Crystal record: In2CTe (R3m)

This crystal was derived from In2CS (R3m; itself made from InAs by substitution) by replacing S by Te.

We optimised the atoms and lattice with plane-wave PBE in our DFT code, keeping the symmetry. For comparison we relaxed it with the machine-learned potential MACE-MPA-0, r2SCAN (our DFT code) and LDA (VASP).

Computing times, on virtual CPUs of a shared Intel Xeon (Granite Rapids) server
Method | k-points | One run
PBE (our DFT code) | 9×9×9 | 57 s on 1 CPU
LDA (VASP) | 9×9×9 | not given
r2SCAN (our DFT code) | 9×9×9 | 2.8 min on 1 CPU
MACE-MPA-0 | n/a | under 1 s on 1 CPU
One run is the wall time to compute the 4-atom cell from scratch, at fixed geometry with those k-points, plus any analysis of its bands, orbitals and charges, which differs between methods.

The formation energy's elemental references include diamond-cubic C.

The crystal is trigonal (R3m). Its primitive cell in JSON:
{"lattice_angstrom": [[2.006, 1.1581, 7.3707], [-2.006, 1.1581, 7.3707], [0.0, -2.3163, 7.3707]], "species": ["C", "Te", "In", "In"], "fractional": [[0.9983, 0.9983, 0.9983], [0.5048, 0.5048, 0.5048], [0.6492, 0.6492, 0.6492], [0.0978, 0.0978, 0.0978]]}

At 0 K, PBE finds no imaginary vibration at the zone centre. In PBE it is unstable against its elements.

Property | PBE | MACE-MPA-0 | r2SCAN | LDA
Formation energy (eV/atom) | 0.465 | 0.461 | 0.354 | 0.521
Volume per atom (Å³) | 25.69 | 25.16 | 24.97 | 23.70
Bulk modulus (GPa) | 45 | 44 | n/a | n/a
Shear modulus (GPa) | 20 | 18 | n/a | n/a
Highest TO phonon at Γ (cm⁻¹) | 478 | 454 | n/a | n/a

It has no band gap in PBE.